Computed properties of TaAsP (Pmmn)

TaAsP was modelled from WAs2 (I4/mmm; itself made from WSi2 by substitution) by replacing W by Ta, then making a 2 + 2 superlattice of As and P (100) planes.

How was it computed?
The geometry is from PBE (VASP, 450 eV cutoff) under symmetry constraints. Values from the machine-learned potential PET-OMAD-S follow a separate relaxation.

Computing times, on virtual CPUs of a shared server
Method | k-points | One run
PBE (VASP) | 11×5×4 | 3.5 min on 2 CPUs
PET-OMAD-S | n/a | under 1 s on 1 CPU
One run is the wall time to compute the 12-atom cell from scratch, at fixed geometry with those k-points, plus any analysis of its bands, orbitals and charges, which differs between methods.

The density of states is a broadened average over interpolated bands, and can be 20% or more from the value at the Fermi level itself. The formation energy's elemental references include orthorhombic P.

Where are the atoms?
The crystal is orthorhombic (Pmmn). Its primitive cell in extended XYZ format, in Å:
12
Lattice="0 3.3305 0 0 0 6.8513 8.2817 0 0" pbc="T T T"
P 2.795 0 0.026
P 6.936 1.665 1.687
P 5.486 0 0.026
P 1.346 1.665 1.687
As 2.781 0 3.411
As 6.922 1.665 5.153
As 5.501 0 3.411
As 1.36 1.665 5.153
Ta 0 0 0.132
Ta 0 0 3.267
Ta 4.141 1.665 1.581
Ta 4.141 1.665 5.297

What is known of its stability?
At 0 K, PET-OMAD-S finds no imaginary vibration in a supercell of 24 atoms.

What does the calculation predict?
Formation energy (eV/atom): PBE gives −0.355, PET-OMAD-S gives −0.462
Volume per atom (Å³): PBE gives 15.75, PET-OMAD-S gives 15.27
Bulk modulus (GPa): PET-OMAD-S gives 151
Density of states within 0.4 eV of E_F (states/eV per atom): PBE gives 0.44

It has no band gap in PBE.